Relaxed structures: CsCl

Biaxial strain was applied to CsCl in the (110) plane. Positive strain is tensile. The atoms and the rest of the lattice relaxed, so that the only stress is the imposed one.

CsCl (Pm-3m), relaxed in PBE (VASP):
{"group": "Pm-3m", "cell": {"a": 4.206}, "sites": [["Cl", "1b", 0.5, 0.5, 0.5], ["Cs", "1a", 0, 0, 0]]}

CsCl (Pm-3m), -0.75% biaxial strain in the (110) plane, relaxed in PBE (VASP):
{"group": "Cmmm", "cell": {"a": 5.904, "b": 5.985, "c": 4.175}, "sites": [["Cl", "2c", 0, 0.5, 0.5], ["Cs", "2a", 0, 0, 0]]}

CsCl (Pm-3m), +0.75% biaxial strain in the (110) plane, relaxed in PBE (VASP):
{"group": "Cmmm", "cell": {"a": 5.912, "b": 5.993, "c": 4.238}, "sites": [["Cl", "2c", 0, 0.5, 0.5], ["Cs", "2a", 0, 0, 0]]}

CsCl (Pm-3m), +1.5% biaxial strain in the (110) plane, relaxed in PBE (VASP):
{"group": "Cmmm", "cell": {"a": 5.877, "b": 6.038, "c": 4.269}, "sites": [["Cl", "2c", 0, 0.5, 0.5], ["Cs", "2a", 0, 0, 0]]}

CsCl (Pm-3m), +1.5% biaxial strain in the (110) plane, other dimensions held, relaxed in PBE (VASP):
{"group": "Cmmm", "cell": {"a": 5.948, "b": 6.038, "c": 4.269}, "sites": [["Cl", "2c", 0, 0.5, 0.5], ["Cs", "2a", 0, 0, 0]]}
